Relaxed structures: TiO2

The outermost plane of O on both faces of a (100) film of TiO2 was replaced by S, Se or Te. The film has 12 atoms in its cell. They relaxed, at the in-plane lattice that an earlier step gave it.

A (100) film of TiO2, about 9 Å thick, relaxed in PBE (VASP):
12
Lattice="4.6476 0 0 0 2.97 0 0 0 21.7821" pbc="T T F"
O 2.996 0 6.435
Ti 2.515 1.485 7.428
O 1.305 0 8.229
O 3.716 1.485 8.817
Ti 0.158 0 9.684
O 0.93 1.485 10.595
O 3.253 0 11.187
Ti 2.481 1.485 12.098
O 1.392 0 12.965
O 3.629 1.485 13.553
Ti 0.191 0 14.354
O 0.672 1.485 15.347

A (100) film of TiO2, about 9 Å thick, with S for the outermost O, relaxed in PBE (VASP):
12
Lattice="4.6476 0 0 0 2.97 0 0 0 21.9207" pbc="T T F"
S 3.119 0 5.95
Ti 2.406 1.485 7.569
O 1.314 0 8.291
O 3.723 1.485 8.908
Ti 0.1 0 9.773
O 0.957 1.485 10.657
O 3.281 0 11.264
Ti 2.424 1.485 12.148
O 1.399 0 13.013
O 3.637 1.485 13.63
Ti 0.083 0 14.352
S 0.795 1.485 15.971

A (100) film of TiO2, about 9 Å thick, with Se for the outermost O, relaxed in PBE (VASP):
12
Lattice="4.6476 0 0 0 2.97 0 0 0 21.9207" pbc="T T F"
Se 3.207 0 5.75
Ti 2.365 1.485 7.591
O 1.323 0 8.287
O 3.71 1.485 8.878
Ti 0.045 0 9.805
O 0.969 1.485 10.67
O 3.293 0 11.251
Ti 2.369 1.485 12.115
O 1.386 0 13.043
O 3.647 1.485 13.633
Ti 0.041 0 14.329
Se 0.883 1.485 16.171

A (100) film of TiO2, about 9 Å thick, with Te for the outermost O, relaxed in PBE (VASP):
12
Lattice="4.6476 0 0 0 2.97 0 0 0 21.9207" pbc="T T F"
Te 3.28 0 5.472
Ti 2.342 1.485 7.604
O 1.307 0 8.266
O 3.691 1.485 8.848
Ti 0.013 0 9.823
O 0.987 1.485 10.67
O 3.31 0 11.251
Ti 2.336 1.485 12.097
O 1.367 0 13.072
O 3.631 1.485 13.655
Ti 0.018 0 14.316
Te 0.956 1.485 16.449
